Relaxed structures: Sn

Hydrostatic pressure was applied to Sn. The atoms and the lattice relaxed at each pressure.

Sn (Im-3m), unstable to distortion according to a learned potential, relaxed in r2SCAN (VASP):
{"group": "Im-3m", "cell": {"a": 3.774}, "sites": [["Sn", "2a", 0, 0, 0]]}

Sn (Im-3m), unstable to distortion according to a learned potential, relaxed in PBEsol (GPAW):
{"group": "Im-3m", "cell": {"a": 3.725}, "sites": [["Sn", "2a", 0, 0, 0]]}

Sn (Im-3m), unstable to distortion according to a learned potential, relaxed in SCAN (VASP):
{"group": "Im-3m", "cell": {"a": 3.762}, "sites": [["Sn", "2a", 0, 0, 0]]}

Sn (Im-3m), unstable to distortion according to a learned potential, relaxed in mBEEF (VASP):
{"group": "Im-3m", "cell": {"a": 3.724}, "sites": [["Sn", "2a", 0, 0, 0]]}

Sn (Im-3m), unstable to distortion according to a learned potential, relaxed in vdW-DF2 (SIESTA):
{"group": "Im-3m", "cell": {"a": 4.066}, "sites": [["Sn", "2a", 0, 0, 0]]}

Sn (Im-3m), at 1.5 GPa, relaxed in r2SCAN (VASP):
{"group": "Im-3m", "cell": {"a": 3.739}, "sites": [["Sn", "2a", 0, 0, 0]]}

Sn (Im-3m), at 1.5 GPa, relaxed in PBEsol (GPAW):
{"group": "Im-3m", "cell": {"a": 3.694}, "sites": [["Sn", "2a", 0, 0, 0]]}

Sn (Im-3m), at 1.5 GPa, relaxed in SCAN (VASP):
{"group": "Im-3m", "cell": {"a": 3.728}, "sites": [["Sn", "2a", 0, 0, 0]]}

Sn (Im-3m), at 1.5 GPa, relaxed in mBEEF (VASP):
{"group": "Im-3m", "cell": {"a": 3.694}, "sites": [["Sn", "2a", 0, 0, 0]]}

Sn (Im-3m), at 1.5 GPa, relaxed in vdW-DF2 (SIESTA):
{"group": "Im-3m", "cell": {"a": 4.005}, "sites": [["Sn", "2a", 0, 0, 0]]}

Sn (Im-3m), at 3 GPa, relaxed in r2SCAN (VASP):
{"group": "Im-3m", "cell": {"a": 3.709}, "sites": [["Sn", "2a", 0, 0, 0]]}

Sn (Im-3m), at 3 GPa, relaxed in PBEsol (GPAW):
{"group": "Im-3m", "cell": {"a": 3.667}, "sites": [["Sn", "2a", 0, 0, 0]]}

Sn (Im-3m), at 3 GPa, relaxed in SCAN (VASP):
{"group": "Im-3m", "cell": {"a": 3.698}, "sites": [["Sn", "2a", 0, 0, 0]]}

Sn (Im-3m), at 3 GPa, relaxed in vdW-DF2 (SIESTA):
{"group": "Im-3m", "cell": {"a": 3.958}, "sites": [["Sn", "2a", 0, 0, 0]]}

Sn (Im-3m), at 4.5 GPa, relaxed in r2SCAN (VASP):
{"group": "Im-3m", "cell": {"a": 3.683}, "sites": [["Sn", "2a", 0, 0, 0]]}

Sn (Im-3m), at 4.5 GPa, relaxed in PBEsol (GPAW):
{"group": "Im-3m", "cell": {"a": 3.643}, "sites": [["Sn", "2a", 0, 0, 0]]}

Sn (Im-3m), at 4.5 GPa, relaxed in SCAN (VASP):
{"group": "Im-3m", "cell": {"a": 3.672}, "sites": [["Sn", "2a", 0, 0, 0]]}

Sn (Im-3m), at 4.5 GPa, relaxed in vdW-DF2 (SIESTA):
{"group": "Im-3m", "cell": {"a": 3.911}, "sites": [["Sn", "2a", 0, 0, 0]]}
